Relaxed structures: Y2ScAsN4

Hydrostatic pressure was applied to Y2ScAsN4. The atoms and the lattice relaxed at each pressure.

Y2ScAsN4 (Pmm2), at 2 GPa, relaxed in PBE (VASP):
{"group": "Pmm2", "cell": {"a": 3.916, "b": 4.741, "c": 6.624}, "sites": [["As", "1c", 0.5, 0, 0.1732], ["N", "1a", 0, 0, 0.3183], ["N", "1b", 0, 0.5, 0.6536], ["N", "1c", 0.5, 0, 0.8402], ["N", "1d", 0.5, 0.5, 0.1847], ["Sc", "1b", 0, 0.5, 0.328], ["Y", "1a", 0, 0, 0.6595], ["Y", "1d", 0.5, 0.5, 0.8426]]}

Y2ScAsN4 (Pmm2), at 4 GPa, relaxed in PBE (VASP):
{"group": "Pmm2", "cell": {"a": 3.897, "b": 4.723, "c": 6.588}, "sites": [["As", "1c", 0.5, 0, 0.1737], ["N", "1a", 0, 0, 0.3174], ["N", "1b", 0, 0.5, 0.6535], ["N", "1c", 0.5, 0, 0.8408], ["N", "1d", 0.5, 0.5, 0.1849], ["Sc", "1b", 0, 0.5, 0.3277], ["Y", "1a", 0, 0, 0.6595], ["Y", "1d", 0.5, 0.5, 0.8425]]}

Y2ScAsN4 (Pmm2), at 8 GPa, relaxed in PBE (VASP):
{"group": "Pmm2", "cell": {"a": 4.677, "b": 4.681, "c": 4.732}, "sites": [["As", "1b", 0, 0.5, 0.7839], ["N", "1a", 0, 0, 0.755], ["N", "1b", 0, 0.5, 0.1788], ["N", "1c", 0.5, 0, 0.2734], ["N", "1d", 0.5, 0.5, 0.7544], ["Sc", "1c", 0.5, 0, 0.7461], ["Y", "1a", 0, 0, 0.254], ["Y", "1d", 0.5, 0.5, 0.2544]]}
